Relaxed structures: MgHg3S4

Shear strain was applied to MgHg3S4 between [1-100] and [0001]. The strain is the decrease of the right angle between them, in hundredths of a radian. Only the atoms relaxed in the strained cells.

MgHg3S4 (P3m1), relaxed in r2SCAN+D3(BJ) (our DFT code):
{"group": "P3m1", "cell": {"a": 4.129, "c": 13.44}, "sites": [["Hg", "1b", "1/3", "2/3", 0.5006], ["Hg", "1c", "2/3", "1/3", 0.2455], ["Hg", "1c", "2/3", "1/3", 0.7576], ["Mg", "1b", "1/3", "2/3", 0.9973], ["S", "1b", "1/3", "2/3", 0.1794], ["S", "1b", "1/3", "2/3", 0.6906], ["S", "1c", "2/3", "1/3", 0.4352], ["S", "1c", "2/3", "1/3", 0.9478]]}

MgHg3S4 (P3m1), relaxed in OFR2 (VASP):
{"group": "P3m1", "cell": {"a": 4.135, "c": 13.454}, "sites": [["Hg", "1b", "1/3", "2/3", 0.5006], ["Hg", "1c", "2/3", "1/3", 0.2449], ["Hg", "1c", "2/3", "1/3", 0.7582], ["Mg", "1b", "1/3", "2/3", 0.9971], ["S", "1b", "1/3", "2/3", 0.1787], ["S", "1b", "1/3", "2/3", 0.6909], ["S", "1c", "2/3", "1/3", 0.4349], ["S", "1c", "2/3", "1/3", 0.9486]]}

MgHg3S4 (P3m1), relaxed in vdW-DF-cx (SIESTA):
{"group": "P3m1", "cell": {"a": 4.177, "c": 13.448}, "sites": [["Hg", "1b", "1/3", "2/3", 0.4992], ["Hg", "1c", "2/3", "1/3", 0.2444], ["Hg", "1c", "2/3", "1/3", 0.7561], ["Mg", "1b", "1/3", "2/3", 0.9975], ["S", "1b", "1/3", "2/3", 0.182], ["S", "1b", "1/3", "2/3", 0.691], ["S", "1c", "2/3", "1/3", 0.4362], ["S", "1c", "2/3", "1/3", 0.9476]]}

MgHg3S4 (P3m1), +2.25% shear strain between [1-100] and [0001], relaxed in HSE06 (our DFT code):
{"group": "Cm", "cell": {"a": 7.192, "b": 4.152, "c": 13.48, "beta": 91.29}, "sites": [["Hg", "2a", 0.1681, 0.5, 0.5003], ["Hg", "2a", 0.335, 0, 0.7569], ["Hg", "2a", 0.3354, 0, 0.2453], ["Mg", "2a", 0.1665, 0.5, 0.9976], ["S", "2a", 0.1654, 0.5, 0.6908], ["S", "2a", 0.1658, 0.5, 0.1803], ["S", "2a", 0.3317, 0, 0.9471], ["S", "2a", 0.3321, 0, 0.4356]]}

MgHg3S4 (P3m1), +2.25% shear strain between [1-100] and [0001], relaxed in PBEsol (our DFT code):
{"group": "Cm", "cell": {"a": 7.151, "b": 4.128, "c": 13.366, "beta": 91.29}, "sites": [["Hg", "2a", 0.1679, 0.5, 0.4999], ["Hg", "2a", 0.335, 0, 0.2454], ["Hg", "2a", 0.3353, 0, 0.7564], ["Mg", "2a", 0.1668, 0.5, 0.9972], ["S", "2a", 0.1655, 0.5, 0.1814], ["S", "2a", 0.1657, 0.5, 0.6907], ["S", "2a", 0.3318, 0, 0.9471], ["S", "2a", 0.3319, 0, 0.4359]]}

MgHg3S4 (P3m1), +2.25% shear strain between [1-100] and [0001], relaxed in r2SCAN (our DFT code):
{"group": "Cm", "cell": {"a": 7.192, "b": 4.152, "c": 13.506, "beta": 91.29}, "sites": [["Hg", "2a", 0.1683, 0.5, 0.5004], ["Hg", "2a", 0.335, 0, 0.7573], ["Hg", "2a", 0.3365, 0, 0.2455], ["Mg", "2a", 0.1659, 0.5, 0.9974], ["S", "2a", 0.1651, 0.5, 0.6907], ["S", "2a", 0.1665, 0.5, 0.1797], ["S", "2a", 0.331, 0, 0.9476], ["S", "2a", 0.3319, 0, 0.4353]]}

MgHg3S4 (P3m1), +2.25% shear strain between [1-100] and [0001], relaxed in r2SCAN+D3(BJ) (our DFT code):
{"group": "Cm", "cell": {"a": 7.152, "b": 4.129, "c": 13.441, "beta": 91.29}, "sites": [["Hg", "2a", 0.1683, 0.5, 0.5006], ["Hg", "2a", 0.335, 0, 0.7576], ["Hg", "2a", 0.3368, 0, 0.2456], ["Mg", "2a", 0.1656, 0.5, 0.9973], ["S", "2a", 0.165, 0.5, 0.6906], ["S", "2a", 0.1667, 0.5, 0.1794], ["S", "2a", 0.3307, 0, 0.9478], ["S", "2a", 0.3318, 0, 0.4352]]}

MgHg3S4 (P3m1), +2.25% shear strain between [1-100] and [0001], relaxed in OFR2 (VASP):
{"group": "Cm", "cell": {"a": 7.162, "b": 4.135, "c": 13.455, "beta": 91.29}, "sites": [["Hg", "2a", 0.1679, 0.5, 0.5007], ["Hg", "2a", 0.3345, 0, 0.7582], ["Hg", "2a", 0.3365, 0, 0.245], ["Mg", "2a", 0.1665, 0.5, 0.9971], ["S", "2a", 0.1648, 0.5, 0.6909], ["S", "2a", 0.1666, 0.5, 0.1787], ["S", "2a", 0.3315, 0, 0.9486], ["S", "2a", 0.3317, 0, 0.4349]]}

MgHg3S4 (P3m1), +4.5% shear strain between [1-100] and [0001], relaxed in HSE06 (our DFT code):
{"group": "Cm", "cell": {"a": 7.193, "b": 4.152, "c": 13.483, "beta": 92.58}, "sites": [["Hg", "2a", 0.1694, 0.5, 0.5003], ["Hg", "2a", 0.3367, 0, 0.7569], ["Hg", "2a", 0.3376, 0, 0.2454], ["Mg", "2a", 0.1662, 0.5, 0.9977], ["S", "2a", 0.1643, 0.5, 0.6908], ["S", "2a", 0.1652, 0.5, 0.1804], ["S", "2a", 0.3299, 0, 0.947], ["S", "2a", 0.3306, 0, 0.4356]]}

MgHg3S4 (P3m1), +4.5% shear strain between [1-100] and [0001], relaxed in PBEsol (our DFT code):
{"group": "Cm", "cell": {"a": 7.152, "b": 4.128, "c": 13.369, "beta": 92.58}, "sites": [["Hg", "2a", 0.169, 0.5, 0.4999], ["Hg", "2a", 0.337, 0, 0.2454], ["Hg", "2a", 0.3374, 0, 0.7564], ["Mg", "2a", 0.1666, 0.5, 0.9972], ["S", "2a", 0.1647, 0.5, 0.1814], ["S", "2a", 0.1649, 0.5, 0.6907], ["S", "2a", 0.3301, 0, 0.947], ["S", "2a", 0.3303, 0, 0.4359]]}

MgHg3S4 (P3m1), +4.5% shear strain between [1-100] and [0001], relaxed in r2SCAN (our DFT code):
{"group": "Cm", "cell": {"a": 7.193, "b": 4.152, "c": 13.508, "beta": 92.58}, "sites": [["Hg", "2a", 0.1694, 0.5, 0.5005], ["Hg", "2a", 0.3368, 0, 0.7573], ["Hg", "2a", 0.3399, 0, 0.2456], ["Mg", "2a", 0.1649, 0.5, 0.9974], ["S", "2a", 0.1638, 0.5, 0.6906], ["S", "2a", 0.1666, 0.5, 0.1797], ["S", "2a", 0.3284, 0, 0.9475], ["S", "2a", 0.3301, 0, 0.4353]]}

MgHg3S4 (P3m1), +4.5% shear strain between [1-100] and [0001], relaxed in r2SCAN+D3(BJ) (our DFT code):
{"group": "Cm", "cell": {"a": 7.154, "b": 4.129, "c": 13.443, "beta": 92.58}, "sites": [["Hg", "2a", 0.1694, 0.5, 0.5006], ["Hg", "2a", 0.337, 0, 0.7576], ["Hg", "2a", 0.3409, 0, 0.2457], ["Mg", "2a", 0.1644, 0.5, 0.9973], ["S", "2a", 0.1636, 0.5, 0.6906], ["S", "2a", 0.1671, 0.5, 0.1795], ["S", "2a", 0.3278, 0, 0.9477], ["S", "2a", 0.3298, 0, 0.4351]]}

MgHg3S4 (P3m1), +4.5% shear strain between [1-100] and [0001], relaxed in OFR2 (VASP):
{"group": "Cm", "cell": {"a": 7.164, "b": 4.135, "c": 13.458, "beta": 92.58}, "sites": [["Hg", "2a", 0.1687, 0.5, 0.5006], ["Hg", "2a", 0.3362, 0, 0.7582], ["Hg", "2a", 0.34, 0, 0.245], ["Mg", "2a", 0.166, 0.5, 0.9971], ["S", "2a", 0.1633, 0.5, 0.6908], ["S", "2a", 0.1668, 0.5, 0.1788], ["S", "2a", 0.3295, 0, 0.9486], ["S", "2a", 0.3295, 0, 0.4348]]}

MgHg3S4 (P3m1), +6.75% shear strain between [1-100] and [0001], relaxed in HSE06 (our DFT code):
{"group": "Cm", "cell": {"a": 7.195, "b": 4.152, "c": 13.487, "beta": 93.87}, "sites": [["Hg", "2a", 0.1705, 0.5, 0.5003], ["Hg", "2a", 0.3384, 0, 0.7569], ["Hg", "2a", 0.3402, 0, 0.2455], ["Mg", "2a", 0.1659, 0.5, 0.9977], ["S", "2a", 0.1633, 0.5, 0.6908], ["S", "2a", 0.1649, 0.5, 0.1804], ["S", "2a", 0.3279, 0, 0.9469], ["S", "2a", 0.3289, 0, 0.4355]]}

MgHg3S4 (P3m1), +6.75% shear strain between [1-100] and [0001], relaxed in PBEsol (our DFT code):
{"group": "Cm", "cell": {"a": 7.154, "b": 4.128, "c": 13.373, "beta": 93.87}, "sites": [["Hg", "2a", 0.1698, 0.5, 0.5], ["Hg", "2a", 0.3392, 0, 0.2455], ["Hg", "2a", 0.3401, 0, 0.7565], ["Mg", "2a", 0.1661, 0.5, 0.9972], ["S", "2a", 0.1641, 0.5, 0.1815], ["S", "2a", 0.1644, 0.5, 0.6907], ["S", "2a", 0.3279, 0, 0.9468], ["S", "2a", 0.3284, 0, 0.4358]]}

MgHg3S4 (P3m1), +6.75% shear strain between [1-100] and [0001], relaxed in r2SCAN (our DFT code):
{"group": "Cm", "cell": {"a": 7.196, "b": 4.152, "c": 13.512, "beta": 93.87}, "sites": [["Hg", "2a", 0.1703, 0.5, 0.5005], ["Hg", "2a", 0.339, 0, 0.7574], ["Hg", "2a", 0.3436, 0, 0.2457], ["Mg", "2a", 0.1638, 0.5, 0.9974], ["S", "2a", 0.1627, 0.5, 0.6906], ["S", "2a", 0.1669, 0.5, 0.1798], ["S", "2a", 0.3257, 0, 0.9474], ["S", "2a", 0.328, 0, 0.4352]]}

MgHg3S4 (P3m1), +6.75% shear strain between [1-100] and [0001], relaxed in r2SCAN+D3(BJ) (our DFT code):
{"group": "Cm", "cell": {"a": 7.156, "b": 4.129, "c": 13.447, "beta": 93.87}, "sites": [["Hg", "2a", 0.17, 0.5, 0.5007], ["Hg", "2a", 0.3393, 0, 0.7577], ["Hg", "2a", 0.3452, 0, 0.2459], ["Mg", "2a", 0.1631, 0.5, 0.9973], ["S", "2a", 0.1625, 0.5, 0.6905], ["S", "2a", 0.1678, 0.5, 0.1796], ["S", "2a", 0.3248, 0, 0.9475], ["S", "2a", 0.3273, 0, 0.435]]}

MgHg3S4 (P3m1), +6.75% shear strain between [1-100] and [0001], relaxed in OFR2 (VASP):
{"group": "Cm", "cell": {"a": 7.166, "b": 4.135, "c": 13.462, "beta": 93.87}, "sites": [["Hg", "2a", 0.1694, 0.5, 0.5006], ["Hg", "2a", 0.3383, 0, 0.7583], ["Hg", "2a", 0.3434, 0, 0.2452], ["Mg", "2a", 0.1654, 0.5, 0.9972], ["S", "2a", 0.1622, 0.5, 0.6908], ["S", "2a", 0.1669, 0.5, 0.1789], ["S", "2a", 0.3272, 0, 0.9484], ["S", "2a", 0.3273, 0, 0.4346]]}

MgHg3S4 (P3m1), +6.75% shear strain between [1-100] and [0001], relaxed in vdW-DF-cx (SIESTA):
{"group": "Cm", "cell": {"a": 7.239, "b": 4.177, "c": 13.455, "beta": 93.87}, "sites": [["Hg", "2a", 0.1661, 0.5, 0.499], ["Hg", "2a", 0.3393, 0, 0.7562], ["Hg", "2a", 0.3469, 0, 0.245], ["Mg", "2a", 0.1644, 0.5, 0.9976], ["S", "2a", 0.1631, 0.5, 0.6908], ["S", "2a", 0.1702, 0.5, 0.1823], ["S", "2a", 0.3244, 0, 0.4358], ["S", "2a", 0.3257, 0, 0.9473]]}
